Relaxed structures: TaNbMo2P4

One point defect at a time was put into TaNbMo2P4: P vacancy (site 7 of 8); Nb interstitial. The perfect cell has 48 atoms. Its lattice was held, and the atoms relaxed.

TaNbMo2P4 (P3m1), relaxed in PBEsol (VASP):
{"group": "P3m1", "cell": {"a": 3.241, "c": 26.035}, "sites": [["Mo", "1a", 0, 0, 0.0021], ["Mo", "1a", 0, 0, 0.1228], ["Mo", "1a", 0, 0, 0.3732], ["Mo", "1a", 0, 0, 0.7519], ["Nb", "1a", 0, 0, 0.2482], ["Nb", "1a", 0, 0, 0.498], ["P", "1c", "2/3", "1/3", 0.0625], ["P", "1c", "2/3", "1/3", 0.1838], ["P", "1c", "2/3", "1/3", 0.3126], ["P", "1c", "2/3", "1/3", 0.4339], ["P", "1c", "2/3", "1/3", 0.5624], ["P", "1c", "2/3", "1/3", 0.6911], ["P", "1c", "2/3", "1/3", 0.8125], ["P", "1c", "2/3", "1/3", 0.9412], ["Ta", "1a", 0, 0, 0.627], ["Ta", "1a", 0, 0, 0.8767]]}

A neutral P vacancy (site 7 of 8) in TaNbMo2P4 (P3m1), 48-atom cell, relaxed in PBEsol (VASP):
{"group": "P31m", "cell": {"a": 5.613, "c": 26.035}, "sites": [["Mo", "3c", 0, 0.6584, 0.8768], ["Mo", "3c", 0, 0.6672, 0.248], ["Mo", "3c", 0, 0.6676, 0.6274], ["Mo", "3c", 0, 0.67, 0.9975], ["Nb", "3c", 0, 0.6667, 0.5022], ["Nb", "3c", 0, 0.6672, 0.7517], ["P", "1a", 0, 0, 0.0581], ["P", "1a", 0, 0, 0.1872], ["P", "1a", 0, 0, 0.3092], ["P", "1a", 0, 0, 0.4379], ["P", "1a", 0, 0, 0.5668], ["P", "1a", 0, 0, 0.6893], ["P", "1a", 0, 0, 0.9331], ["P", "2b", "1/3", "2/3", 0.0583], ["P", "2b", "1/3", "2/3", 0.1873], ["P", "2b", "1/3", "2/3", 0.3091], ["P", "2b", "1/3", "2/3", 0.4379], ["P", "2b", "1/3", "2/3", 0.5668], ["P", "2b", "1/3", "2/3", 0.6888], ["P", "2b", "1/3", "2/3", 0.8165], ["P", "2b", "1/3", "2/3", 0.9369], ["Ta", "3c", 0, 0.6664, 0.3732], ["Ta", "3c", 0, 0.6665, 0.1229]]}
